Relaxed structures: SrCaCd4Sb4

Biaxial strain was applied to SrCaCd4Sb4 in the (0001) plane. Positive strain is tensile. The atoms and the rest of the lattice relaxed, so that the only stress is the imposed one.

SrCaCd4Sb4 (P-3m1), -1% biaxial strain in the (0001) plane, relaxed in PBEsol (VASP):
{"group": "P-3m1", "cell": {"a": 4.627, "c": 15.343}, "sites": [["Ca", "1a", 0, 0, 0], ["Cd", "2d", "1/3", "2/3", 0.309], ["Cd", "2d", "1/3", "2/3", 0.8197], ["Sb", "2d", "1/3", "2/3", 0.1151], ["Sb", "2d", "1/3", "2/3", 0.6272], ["Sr", "1b", 0, 0, 0.5]]}

SrCaCd4Sb4 (P-3m1), -0.5% biaxial strain in the (0001) plane, relaxed in PBEsol (VASP):
{"group": "P-3m1", "cell": {"a": 4.65, "c": 15.285}, "sites": [["Ca", "1a", 0, 0, 0], ["Cd", "2d", "1/3", "2/3", 0.3096], ["Cd", "2d", "1/3", "2/3", 0.8203], ["Sb", "2d", "1/3", "2/3", 0.1151], ["Sb", "2d", "1/3", "2/3", 0.6271], ["Sr", "1b", 0, 0, 0.5]]}

SrCaCd4Sb4 (P-3m1), +0.5% biaxial strain in the (0001) plane, relaxed in PBEsol (VASP):
{"group": "P-3m1", "cell": {"a": 4.697, "c": 15.167}, "sites": [["Ca", "1a", 0, 0, 0], ["Cd", "2d", "1/3", "2/3", 0.3109], ["Cd", "2d", "1/3", "2/3", 0.8215], ["Sb", "2d", "1/3", "2/3", 0.1152], ["Sb", "2d", "1/3", "2/3", 0.6271], ["Sr", "1b", 0, 0, 0.5]]}

SrCaCd4Sb4 (P-3m1), +1% biaxial strain in the (0001) plane, relaxed in PBEsol (VASP):
{"group": "P-3m1", "cell": {"a": 4.72, "c": 15.108}, "sites": [["Ca", "1a", 0, 0, 0], ["Cd", "2d", "1/3", "2/3", 0.3116], ["Cd", "2d", "1/3", "2/3", 0.8221], ["Sb", "2d", "1/3", "2/3", 0.1153], ["Sb", "2d", "1/3", "2/3", 0.6271], ["Sr", "1b", 0, 0, 0.5]]}

SrCaCd4Sb4 (P-3m1), +1% biaxial strain in the (0001) plane, other dimensions held, relaxed in PBEsol (VASP):
{"group": "P-3m1", "cell": {"a": 4.72, "c": 15.227}, "sites": [["Ca", "1a", 0, 0, 0], ["Cd", "2d", "1/3", "2/3", 0.3111], ["Cd", "2d", "1/3", "2/3", 0.8217], ["Sb", "2d", "1/3", "2/3", 0.1158], ["Sb", "2d", "1/3", "2/3", 0.6275], ["Sr", "1b", 0, 0, 0.5]]}
